Crystal record: TiHfCAs (P-6m2)

This crystal was built from TiNbCAs (P-6m2) by replacing Nb by Hf.

Method
The geometry is from r2SCAN (our DFT code, 500 eV cutoff) under symmetry constraints. Values from the hybrid HSE06 (our DFT code) follow a separate relaxation.

Computing times, on virtual CPUs of a shared AMD EPYC server
Method | k-points | One run
r2SCAN (our DFT code) | 14×14×4 | 71 s on 1 CPU
SCAN (VASP) | 14×14×4 | not given
r2SCAN-L (VASP) | 14×14×4 | not given
HSE06 (our DFT code) | 11×11×3 | 50 s on 6 CPUs
PBEsol+DMFT (w2dynamics) | 16×16×4 | not given
One run is the wall time to compute the 8-atom cell from scratch, at fixed geometry with those k-points, plus any analysis of its bands, orbitals and charges, which differs between methods. DMFT's k-points and times are for primitive cells, which can have fewer atoms, and one run covers its bands and all the iterations of its loop.

The formation energy's elemental references include diamond-cubic C. The resistivity is only the part that phonons cause in a perfect, ordered crystal, by the Boltzmann equation with harmonic phonons and no thermal expansion. In tests, half of 74 compounds measured 1.1 to 2 times r2SCAN's value, or 1.2 to 2.1 times PBEsol's, in part from their defects. A quarter measured more, carbides often several times as much, and a few about a third less than was computed. Spin-orbit coupling is left out, and can matter with Hf: in tests with Ta, W, Re, Ir and Pt, leaving it out put the resistivity 4 to 36% low. With a mean free path under about 3 nm a real metal's resistivity begins to saturate. That is left out, and may be why PBEsol puts titanium's and vanadium's about 25% high. Vanadium's is 60% high in r2SCAN, which makes its coupling too strong. The mean over directions is the inverse of the mean conductivity, and is near a polycrystal's value. HSE06 tends to make a metal's bands too wide and its moments too large, so a GGA is often nearer to measurement.

Structure
The crystal is hexagonal (P-6m2). Its primitive cell in fractional coordinates:
a, b, c = 3.344, 3.344, 12.054 Å; α, β, γ = 90°, 90°, 120°
C 0.6667 0.3333 0.26
C 0.6667 0.3333 0.74
Ti 0 0 0.3547
Ti 0 0 0.6453
As 0 0 0
As 0.3333 0.6667 0.5
Hf 0.3333 0.6667 0.1583
Hf 0.3333 0.6667 0.8417

Stability
At 0 K, r2SCAN finds no imaginary vibration in a supercell of 400 atoms.

Properties
Property | r2SCAN | HSE06
Formation energy (eV/atom) | −1.063 | −1.036
Volume per atom (Å³) | 14.60 | 14.44
Resistivity from phonons at 300 K (mean over directions), in μΩ cm | 47.1 | n/a

It has no band gap in r2SCAN, and the states at the Fermi level are mainly Ti d and Hf d. It has none in HSE06 either. Dynamical mean-field theory (PBEsol+DMFT in w2dynamics; U = 3.7 eV and J = 0.57 eV on Ti d; a static U of 2 eV on As p) describes the paramagnet at 600 K. Such results depend on U and J, and some true Mott insulators stay metals. The paramagnet is a Fermi liquid. It has a mass enhancement of 1.1 and no large unscreened d moment.